Relaxed structures: Ge5Si3

In Ge5Si3, every Ge atom was replaced by Sn or Pb. Each began in the structure of Ge5Si3, and the atoms and the lattice relaxed within its symmetry.

Sn5Si3 (P3m1), relaxed in r2SCAN (VASP):
{"group": "P3m1", "cell": {"a": 4.33, "c": 28.68}, "sites": [["Si", "1a", 0, 0, 0.0368], ["Si", "1a", 0, 0, 0.554], ["Si", "1a", 0, 0, 0.7124], ["Si", "1a", 0, 0, 0.9548], ["Si", "1b", "1/3", "2/3", 0.9335], ["Si", "1c", "2/3", "1/3", 0.0579], ["Sn", "1a", 0, 0, 0.189], ["Sn", "1a", 0, 0, 0.2865], ["Sn", "1a", 0, 0, 0.4638], ["Sn", "1a", 0, 0, 0.8025], ["Sn", "1b", "1/3", "2/3", 0.3263], ["Sn", "1b", "1/3", "2/3", 0.4244], ["Sn", "1b", "1/3", "2/3", 0.8424], ["Sn", "1c", "2/3", "1/3", 0.1491], ["Sn", "1c", "2/3", "1/3", 0.5834], ["Sn", "1c", "2/3", "1/3", 0.6832]]}

Sn5Si3 (P3m1), relaxed in PBEsol (VASP):
{"group": "P3m1", "cell": {"a": 4.305, "c": 28.577}, "sites": [["Si", "1a", 0, 0, 0.0368], ["Si", "1a", 0, 0, 0.5546], ["Si", "1a", 0, 0, 0.7127], ["Si", "1a", 0, 0, 0.9546], ["Si", "1b", "1/3", "2/3", 0.9351], ["Si", "1c", "2/3", "1/3", 0.0561], ["Sn", "1a", 0, 0, 0.1882], ["Sn", "1a", 0, 0, 0.2856], ["Sn", "1a", 0, 0, 0.4643], ["Sn", "1a", 0, 0, 0.8028], ["Sn", "1b", "1/3", "2/3", 0.3261], ["Sn", "1b", "1/3", "2/3", 0.4241], ["Sn", "1b", "1/3", "2/3", 0.844], ["Sn", "1c", "2/3", "1/3", 0.1474], ["Sn", "1c", "2/3", "1/3", 0.5838], ["Sn", "1c", "2/3", "1/3", 0.6836]]}
